Computed properties of ScHfCuGa (F-43m)

The starting structure is a calculated one from the Alexandria database (agm001341222).

Structure relaxed by r2SCAN in our DFT code. Also run on that structure: rMS-RPBEl (VASP). Relaxed separately: PBEsol (our DFT code) and the machine-learned potential MACE-MPA-0.

Computing times, on virtual CPUs of a shared AMD EPYC server
Method | k-points | One run
r2SCAN (our DFT code) | 10×10×10 | 63 s on 1 CPU
r2SCAN (VASP) | 10×10×10 | not given
PBEsol (our DFT code) | 10×10×10 | 45 s on 1 CPU
r2SCAN (our DFT code, second run) | 10×10×10 | 48 s on 1 CPU
rMS-RPBEl (VASP) | 10×10×10 | not given
MACE-MPA-0 | n/a | under 1 s on 1 CPU
One run is the wall time to compute the 4-atom cell from scratch, at fixed geometry with those k-points, plus any analysis of its bands, orbitals and charges, which differs between methods.

r2SCAN tends to overstate a metal's moments. rMS-RPBEl is a regularised meta-GGA “made simple”, meant for molecules on metals. The density of states is a broadened average over interpolated bands, and can be 20% or more from the value at the Fermi level itself. The spins were started parallel, and another order may lie lower.

data_ScHfCuGa
_symmetry_space_group_name_H-M 'F-43m'
_symmetry_Int_Tables_number 216
_cell_length_a 6.552
_cell_length_b 6.552
_cell_length_c 6.552
_cell_angle_alpha 90
_cell_angle_beta 90
_cell_angle_gamma 90
loop_
_atom_site_label
_atom_site_fract_x
_atom_site_fract_y
_atom_site_fract_z
Sc1 0 0 0
Cu1 0.25 0.25 0.25
Ga1 0.25 0.25 0.75
Hf1 0 0 0.5

Property | r2SCAN | PBEsol | MACE-MPA-0 | rMS-RPBEl
Formation energy (eV/atom) | −0.374 | −0.355 | −0.346 | n/a
Spin moment per atom (μB) | 0.22 | 0.09 | n/a | 0.00
Volume per atom (Å³) | 17.58 | 17.19 | 17.71 | n/a
Bulk modulus (GPa) | n/a | 115 | 95 | n/a
Density of states at E_F (states/eV per atom) | 0.51 | 0.99 | n/a | 0.98
Shear modulus (GPa) | n/a | 45 | 44 | n/a

It has no band gap in r2SCAN, and the states at the Fermi level are mainly Hf d and Sc d. In VASP, r2SCAN gives a spin moment per atom of 0.00 μB and a density of states at E_F of 0.91 states/eV per atom. The hybrid HSE06 in our DFT code has no result, as its electronic state failed the program's own checks.

At 0 K, PBEsol finds no imaginary vibration at the zone centre, though MACE-MPA-0 finds it unstable, with imaginary vibration in a supercell of 32 atoms (down to 45i cm⁻¹).